Relaxed structures: In3Al2PSb4

Shear strain was applied to In3Al2PSb4 between [010] and [001]. The strain is the decrease of the right angle between them, in hundredths of a radian. Indices refer to the conventional cell of the ordered crystal (Cm). Only the atoms relaxed in the strained cells.

In3Al2PSb4 (Cm), relaxed in HSE06:
{"group": "Cm", "cell": {"a": 14.651, "b": 4.412, "c": 10.804, "beta": 119.55}, "sites": [["Al", "2a", 0.206, 0, 0.8303], ["Al", "2a", 0.2861, 0.5, 0.1706], ["In", "2a", 0.0164, 0, 0.0022], ["In", "2a", 0.0963, 0.5, 0.4091], ["In", "2a", 0.3969, 0, 0.5901], ["P", "2a", 0.2091, 0, 0.0537], ["Sb", "2a", 0.1128, 0.5, 0.6803], ["Sb", "2a", 0.2921, 0.5, 0.4212], ["Sb", "2a", 0.3961, 0, 0.8495], ["Sb", "2a", 0.4883, 0.5, 0.2431]]}

In3Al2PSb4 (Cm), relaxed in PBEsol:
{"group": "Cm", "cell": {"a": 14.591, "b": 4.404, "c": 10.762, "beta": 119.64}, "sites": [["Al", "2a", 0.2061, 0, 0.8309], ["Al", "2a", 0.2854, 0.5, 0.1694], ["In", "2a", 0.0169, 0, 0.0021], ["In", "2a", 0.0961, 0.5, 0.4093], ["In", "2a", 0.3966, 0, 0.5896], ["P", "2a", 0.2096, 0, 0.0548], ["Sb", "2a", 0.113, 0.5, 0.6808], ["Sb", "2a", 0.2919, 0.5, 0.4207], ["Sb", "2a", 0.3962, 0, 0.8496], ["Sb", "2a", 0.4882, 0.5, 0.2428]]}

In3Al2PSb4 (Cm), +1.5% shear strain between [010] and [001], relaxed in HSE06:
10
Lattice="-4.4119 -0.0332 0 2.1789 -3.6011 6.3699 2.2597 7.2025 6.3772" pbc="T T T"
In -0.005 -0.095 0.209
P -0.006 -0.933 2.664
Al -2.21 -0.244 3.646
Sb -2.184 2.42 3.724
In 0.02 3.504 5.06
Sb -2.21 -0.923 6.222
In -0.007 0.106 7.6
Sb 0.031 2.916 7.812
Al 2.237 3.878 9
Sb 2.23 2.711 11.422

In3Al2PSb4 (Cm), +1.5% shear strain between [010] and [001], relaxed in PBEsol:
10
Lattice="-4.4042 -0.033 0 2.1751 -3.5915 6.3406 2.2558 7.1705 6.3407" pbc="T T T"
In -0.006 -0.099 0.214
P -0.007 -0.923 2.658
Al -2.208 -0.253 3.619
Sb -2.18 2.404 3.702
In 0.02 3.484 5.03
Sb -2.206 -0.927 6.191
In -0.007 0.104 7.559
Sb 0.031 2.903 7.774
Al 2.233 3.864 8.954
Sb 2.226 2.692 11.366

In3Al2PSb4 (Cm), +1.5% shear strain between [010] and [001], relaxed in r2SCAN:
10
Lattice="-4.4178 -0.0332 0 2.1818 -3.6068 6.3777 2.2627 7.2125 6.3842" pbc="T T T"
In -0.005 -0.095 0.211
P -0.007 -0.936 2.671
Al -2.213 -0.246 3.648
Sb -2.187 2.42 3.727
In 0.02 3.507 5.066
Sb -2.213 -0.924 6.228
In -0.008 0.107 7.609
Sb 0.031 2.922 7.823
Al 2.24 3.886 9.011
Sb 2.233 2.714 11.434

In3Al2PSb4 (Cm), +3% shear strain between [010] and [001], relaxed in HSE06:
10
Lattice="-4.4119 -0.0663 0 2.1517 -3.5845 6.3699 2.3135 7.2191 6.3772" pbc="T T T"
In -0.011 -0.095 0.209
P -0.013 -0.933 2.664
Al -2.214 -0.26 3.646
Sb -2.162 2.404 3.724
In 0.039 3.504 5.061
Sb -2.214 -0.94 6.222
In -0.015 0.106 7.6
Sb 0.061 2.915 7.812
Al 2.267 3.895 9
Sb 2.255 2.728 11.422

In3Al2PSb4 (Cm), +3% shear strain between [010] and [001], relaxed in PBEsol:
10
Lattice="-4.4042 -0.0661 0 2.148 -3.575 6.3406 2.3094 7.187 6.3407" pbc="T T T"
In -0.012 -0.099 0.214
P -0.014 -0.923 2.658
Al -2.213 -0.269 3.619
Sb -2.157 2.388 3.702
In 0.04 3.484 5.03
Sb -2.209 -0.943 6.191
In -0.014 0.104 7.559
Sb 0.063 2.903 7.774
Al 2.264 3.881 8.954
Sb 2.25 2.709 11.366

In3Al2PSb4 (Cm), +3% shear strain between [010] and [001], relaxed in r2SCAN:
10
Lattice="-4.4178 -0.0664 0 2.1546 -3.5902 6.3777 2.3165 7.2291 6.3842" pbc="T T T"
In -0.011 -0.095 0.211
P -0.013 -0.936 2.671
Al -2.218 -0.262 3.648
Sb -2.165 2.403 3.727
In 0.039 3.507 5.066
Sb -2.218 -0.94 6.227
In -0.015 0.107 7.609
Sb 0.063 2.922 7.823
Al 2.272 3.903 9.011
Sb 2.258 2.73 11.434

In3Al2PSb4 (Cm), +4.5% shear strain between [010] and [001], relaxed in HSE06:
10
Lattice="-4.4119 -0.0995 -0.0001 2.1246 -3.5679 6.3699 2.3672 7.2357 6.3772" pbc="T T T"
In -0.016 -0.095 0.209
P -0.019 -0.933 2.664
Al -2.219 -0.276 3.646
Sb -2.14 2.387 3.724
In 0.059 3.504 5.061
Sb -2.219 -0.956 6.222
In -0.023 0.106 7.6
Sb 0.092 2.915 7.812
Al 2.298 3.912 9
Sb 2.279 2.744 11.422

In3Al2PSb4 (Cm), +4.5% shear strain between [010] and [001], relaxed in PBEsol:
10
Lattice="-4.4042 -0.0991 0 2.1209 -3.5584 6.3406 2.3631 7.2035 6.3407" pbc="T T T"
In -0.018 -0.098 0.214
P -0.02 -0.923 2.658
Al -2.219 -0.285 3.619
Sb -2.135 2.371 3.702
In 0.06 3.484 5.031
Sb -2.211 -0.959 6.191
In -0.02 0.104 7.56
Sb 0.093 2.902 7.774
Al 2.293 3.898 8.954
Sb 2.274 2.725 11.365

In3Al2PSb4 (Cm), +4.5% shear strain between [010] and [001], relaxed in r2SCAN:
10
Lattice="-4.4178 -0.0996 -0.0001 2.1275 -3.5736 6.3777 2.3704 7.2457 6.3842" pbc="T T T"
In -0.016 -0.095 0.21
P -0.02 -0.936 2.67
Al -2.222 -0.278 3.648
Sb -2.144 2.387 3.727
In 0.058 3.507 5.067
Sb -2.221 -0.957 6.227
In -0.022 0.107 7.609
Sb 0.093 2.921 7.823
Al 2.302 3.919 9.011
Sb 2.283 2.746 11.434
